Relaxed structures: GaP

Hydrostatic pressure was applied to GaP. The atoms and the lattice relaxed at each pressure.

GaP (P63mc), relaxed in SCAN+rVV10 (VASP):
{"group": "P6_3mc", "cell": {"a": 3.84, "c": 6.305}, "sites": [["Ga", "2b", "1/3", "2/3", 0.9998], ["P", "2b", "1/3", "2/3", 0.3742]]}

GaP (P63mc), at 2 GPa, relaxed in HSE06 (VASP):
{"group": "P6_3mc", "cell": {"a": 3.82, "c": 6.297}, "sites": [["Ga", "2b", "1/3", "2/3", 0], ["P", "2b", "1/3", "2/3", 0.374]]}

GaP (P63mc), at 2 GPa, relaxed in PBEsol (VASP):
{"group": "P6_3mc", "cell": {"a": 3.802, "c": 6.27}, "sites": [["Ga", "2b", "1/3", "2/3", 0.0002], ["P", "2b", "1/3", "2/3", 0.3738]]}

GaP (P63mc), at 2 GPa, relaxed in LDA (GPAW):
{"group": "P6_3mc", "cell": {"a": 3.804, "c": 6.274}, "sites": [["Ga", "2b", "1/3", "2/3", 0.0002], ["P", "2b", "1/3", "2/3", 0.3738]]}

GaP (P63mc), at 2 GPa, relaxed in SCAN+rVV10 (VASP):
{"group": "P6_3mc", "cell": {"a": 3.808, "c": 6.27}, "sites": [["Ga", "2b", "1/3", "2/3", 0.0001], ["P", "2b", "1/3", "2/3", 0.3739]]}

GaP (P63mc), at 4 GPa, relaxed in HSE06 (VASP):
{"group": "P6_3mc", "cell": {"a": 3.794, "c": 6.257}, "sites": [["Ga", "2b", "1/3", "2/3", 0.0001], ["P", "2b", "1/3", "2/3", 0.3739]]}

GaP (P63mc), at 4 GPa, relaxed in PBEsol (VASP):
{"group": "P6_3mc", "cell": {"a": 3.775, "c": 6.231}, "sites": [["Ga", "2b", "1/3", "2/3", 0.0003], ["P", "2b", "1/3", "2/3", 0.3737]]}

GaP (P63mc), at 4 GPa, relaxed in r2SCAN (VASP):
{"group": "P6_3mc", "cell": {"a": 3.786, "c": 6.25}, "sites": [["Ga", "2b", "1/3", "2/3", 0.0003], ["P", "2b", "1/3", "2/3", 0.3737]]}

GaP (P63mc), at 4 GPa, relaxed in LDA (GPAW):
{"group": "P6_3mc", "cell": {"a": 3.779, "c": 6.236}, "sites": [["Ga", "2b", "1/3", "2/3", 0.0003], ["P", "2b", "1/3", "2/3", 0.3737]]}

GaP (P63mc), at 4 GPa, relaxed in SCAN+rVV10 (VASP):
{"group": "P6_3mc", "cell": {"a": 3.775, "c": 6.234}, "sites": [["Ga", "2b", "1/3", "2/3", 0.0003], ["P", "2b", "1/3", "2/3", 0.3737]]}

GaP (P63mc), at 6 GPa, relaxed in HSE06 (VASP):
{"group": "P6_3mc", "cell": {"a": 3.77, "c": 6.22}, "sites": [["Ga", "2b", "1/3", "2/3", 0.0002], ["P", "2b", "1/3", "2/3", 0.3738]]}

GaP (P63mc), at 6 GPa, relaxed in PBEsol (VASP):
{"group": "P6_3mc", "cell": {"a": 3.75, "c": 6.193}, "sites": [["Ga", "2b", "1/3", "2/3", 0.0004], ["P", "2b", "1/3", "2/3", 0.3736]]}

GaP (P63mc), at 6 GPa, relaxed in r2SCAN (VASP):
{"group": "P6_3mc", "cell": {"a": 3.763, "c": 6.216}, "sites": [["Ga", "2b", "1/3", "2/3", 0.0004], ["P", "2b", "1/3", "2/3", 0.3736]]}

GaP (P63mc), at 6 GPa, relaxed in LDA (GPAW):
{"group": "P6_3mc", "cell": {"a": 3.756, "c": 6.202}, "sites": [["Ga", "2b", "1/3", "2/3", 0.0004], ["P", "2b", "1/3", "2/3", 0.3736]]}

GaP (P63mc), at 6 GPa, relaxed in SCAN+rVV10 (VASP):
{"group": "P6_3mc", "cell": {"a": 3.75, "c": 6.204}, "sites": [["Ga", "2b", "1/3", "2/3", 0.0004], ["P", "2b", "1/3", "2/3", 0.3736]]}
